Relaxed structures: Ge3Si2

Films of Ge3Si2 with (001) faces were cut to different thicknesses. Hydrogen caps every broken bond. The in-plane lattice was held at the bulk's, and all atoms relaxed.

Ge3Si2 (I41/amd), relaxed in HSE06 (VASP):
{"group": "I4_1/amd", "origin": 2, "cell": {"a": 3.945, "c": 27.839}, "sites": [["Ge", "4b", 0, 0.25, 0.375], ["Ge", "8e", 0, 0.25, 0.1767], ["Si", "8e", 0, 0.25, 0.7737]]}

The (001) surface of Ge3Si2 (I41/amd), 7.0 Å film, hydrogen-capped, relaxed in HSE06 (VASP):
9
Lattice="3.9417 0 0 0 3.9417 0 0 0 20.27" pbc="T T F"
H 1.971 1.151 6.44
H 1.971 2.791 6.44
Si 1.971 0 7.354
Ge 0 0 8.701
Ge 0 1.971 10.135
Ge 1.971 1.971 11.569
Si 1.971 0 12.916
H 0.82 0 13.83
H 3.122 0 13.83

The (001) surface of Ge3Si2 (I41/amd), 7.0 Å film, hydrogen-capped, relaxed in PBEsol (VASP):
9
Lattice="3.9446 0 0 0 3.9446 0 0 0 20.27" pbc="T T F"
H 1.972 1.172 6.447
H 1.972 2.773 6.447
Si 1.972 0 7.365
Ge 0 0 8.708
Ge 0 1.972 10.135
Ge 1.972 1.972 11.562
Si 1.972 0 12.905
H 0.8 0 13.823
H 3.144 0 13.823

The (001) surface of Ge3Si2 (I41/amd), 7.0 Å film, hydrogen-capped, relaxed in r2SCAN (VASP):
9
Lattice="3.9456 0 0 0 3.9456 0 0 0 20.27" pbc="T T F"
H 1.973 1.15 6.448
H 1.973 2.796 6.448
Si 1.973 0 7.361
Ge 0 0 8.704
Ge 0 1.973 10.135
Ge 1.973 1.973 11.566
Si 1.973 0 12.909
H 0.823 0 13.822
H 3.123 0 13.822

The (001) surface of Ge3Si2 (I41/amd), 13.9 Å film, hydrogen-capped, relaxed in HSE06 (VASP):
14
Lattice="3.9417 0 0 0 3.9417 0 0 0 27.2265" pbc="T T F"
H 1.971 1.151 6.441
H 1.971 2.791 6.441
Si 1.971 0 7.355
Ge 0 0 8.704
Ge 0 1.971 10.14
Ge 1.971 1.971 11.575
Si 1.971 0 12.953
Si 0 0 14.274
Ge 0 1.971 15.652
Ge 1.971 1.971 17.087
Ge 1.971 0 18.523
Si 0 0 19.872
H 0 1.151 20.785
H 0 2.791 20.785

The (001) surface of Ge3Si2 (I41/amd), 13.9 Å film, hydrogen-capped, relaxed in PBEsol (VASP):
14
Lattice="3.9446 0 0 0 3.9446 0 0 0 27.2265" pbc="T T F"
H 1.972 1.172 6.456
H 1.972 2.773 6.456
Si 1.972 0 7.375
Ge 0 0 8.719
Ge 0 1.972 10.151
Ge 1.972 1.972 11.581
Si 1.972 0 12.954
Si 0 0 14.272
Ge 0 1.972 15.645
Ge 1.972 1.972 17.075
Ge 1.972 0 18.507
Si 0 0 19.852
H 0 1.172 20.77
H 0 2.773 20.77

The (001) surface of Ge3Si2 (I41/amd), 13.9 Å film, hydrogen-capped, relaxed in r2SCAN (VASP):
14
Lattice="3.9456 0 0 0 3.9456 0 0 0 27.2265" pbc="T T F"
H 1.973 1.15 6.451
H 1.973 2.796 6.451
Si 1.973 0 7.364
Ge 0 0 8.708
Ge 0 1.973 10.143
Ge 1.973 1.973 11.576
Si 1.973 0 12.953
Si 0 0 14.274
Ge 0 1.973 15.651
Ge 1.973 1.973 17.084
Ge 1.973 0 18.518
Si 0 0 19.862
H 0 1.15 20.776
H 0 2.796 20.776

The (001) surface of Ge3Si2 (I41/amd), 20.9 Å film, hydrogen-capped, relaxed in HSE06 (VASP):
19
Lattice="3.9417 0 0 0 3.9417 0 0 0 34.183" pbc="T T F"
H 1.971 1.151 6.422
H 1.971 2.791 6.422
Si 1.971 0 7.336
Ge 0 0 8.686
Ge 0 1.971 10.124
Ge 1.971 1.971 11.561
Si 1.971 0 12.943
Si 0 0 14.267
Ge 0 1.971 15.65
Ge 1.971 1.971 17.092
Ge 1.971 0 18.533
Si 0 0 19.916
Si 0 1.971 21.24
Ge 1.971 1.971 22.622
Ge 1.971 0 24.059
Ge 0 0 25.497
Si 0 1.971 26.847
H 1.151 1.971 27.761
H 2.791 1.971 27.761

The (001) surface of Ge3Si2 (I41/amd), 20.9 Å film, hydrogen-capped, relaxed in PBEsol (VASP):
19
Lattice="3.9446 0 0 0 3.9446 0 0 0 34.183" pbc="T T F"
H 1.972 1.172 6.46
H 1.972 2.773 6.46
Si 1.972 0 7.379
Ge 0 0 8.723
Ge 0 1.972 10.155
Ge 1.972 1.972 11.586
Si 1.972 0 12.961
Si 0 0 14.28
Ge 0 1.972 15.657
Ge 1.972 1.972 17.092
Ge 1.972 0 18.526
Si 0 0 19.903
Si 0 1.972 21.222
Ge 1.972 1.972 22.597
Ge 1.972 0 24.028
Ge 0 0 25.46
Si 0 1.972 26.804
H 1.172 1.972 27.723
H 2.773 1.972 27.723

The (001) surface of Ge3Si2 (I41/amd), 20.9 Å film, hydrogen-capped, relaxed in r2SCAN (VASP):
19
Lattice="3.9456 0 0 0 3.9456 0 0 0 34.183" pbc="T T F"
H 1.973 1.15 6.451
H 1.973 2.796 6.451
Si 1.973 0 7.365
Ge 0 0 8.709
Ge 0 1.973 10.144
Ge 1.973 1.973 11.578
Si 1.973 0 12.955
Si 0 0 14.276
Ge 0 1.973 15.655
Ge 1.973 1.973 17.092
Ge 1.973 0 18.528
Si 0 0 19.907
Si 0 1.973 21.228
Ge 1.973 1.973 22.605
Ge 1.973 0 24.039
Ge 0 0 25.474
Si 0 1.973 26.818
H 1.15 1.973 27.732
H 2.796 1.973 27.732
